Computed properties of Ta6WPd (I4/mmm)

This crystal was built from Nb6WPd (I4/mmm) by replacing Nb by Ta.

r2SCAN: meta-GGA DFT (our DFT code), gave the structure
HSE06: hybrid DFT (our DFT code), relaxed for itself
PBEsol: plane-wave DFT (our DFT code), relaxed for itself
SevenNet-0: machine-learned potential, relaxed for itself

Computing times, on virtual CPUs of a shared AMD EPYC server
Method | k-points | One run
r2SCAN (our DFT code) | 8×8×8 | 72 s on 1 CPU
r2SCAN (VASP) | 8×8×8 | not given
PBEsol (our DFT code) | 8×8×8 | 48 s on 1 CPU
mBEEF (VASP) | 8×8×8 | not given
r2SCAN+D3(BJ)-ATM (our DFT code) | 8×8×8 | 34 s on 1 CPU
HISS (our DFT code) | 7×7×7 | 44 s on 8 CPUs
HSE06 (our DFT code) | 7×7×7 | 33 s on 8 CPUs
SevenNet-0 | n/a | under 1 s on 1 CPU
One run is the wall time to compute the 8-atom cell from scratch, at fixed geometry with those k-points, plus any analysis of its bands, orbitals and charges, which differs between methods.

HSE06 tends to make a metal's bands too wide and its moments too large, so a GGA is often nearer to measurement. The density of states is a broadened average over interpolated bands, and can be 20% or more from the value at the Fermi level itself.

The crystal is tetragonal (I4/mmm). Its primitive cell in JSON:
{"lattice_angstrom": [[-4.5615, 0.0, 0.0], [0.0, 4.5615, 0.0], [2.2808, -2.2808, -6.652]], "species": ["Ta", "Ta", "Ta", "Ta", "Ta", "Ta", "Pd", "W"], "fractional": [[0.7524, 0.7524, 0.5049], [0.2476, 0.2476, 0.4951], [0.8777, 0.3777, 0.7554], [0.1223, 0.6223, 0.2446], [0.3777, 0.8777, 0.7554], [0.6223, 0.1223, 0.2446], [0.5, 0.5, 0.0], [0.0, 0.0, 0.0]]}

At 0 K, PBEsol finds no imaginary vibration at the zone centre.

Property | r2SCAN | HSE06 | PBEsol | SevenNet-0
Formation energy (eV/atom) | −0.100 | −0.134 | −0.104 | −0.147
Volume per atom (Å³) | 17.30 | 17.33 | 16.98 | 17.56
Bulk modulus (GPa) | 222 | 222 | 228 | 218
Density of states at E_F (states/eV per atom) | 0.54 | 0.43 | 0.59 | n/a
Shear modulus (GPa) | 84 | 86 | 88 | 28
Debye temperature from elasticity (K) | 292 | 295 | 296 | 172
Highest phonon at Γ (cm⁻¹) | n/a | 200 | 191 | 139

It has no band gap in r2SCAN, and the states at the Fermi level are mainly Ta d. It has none in HISS or HSE06 either.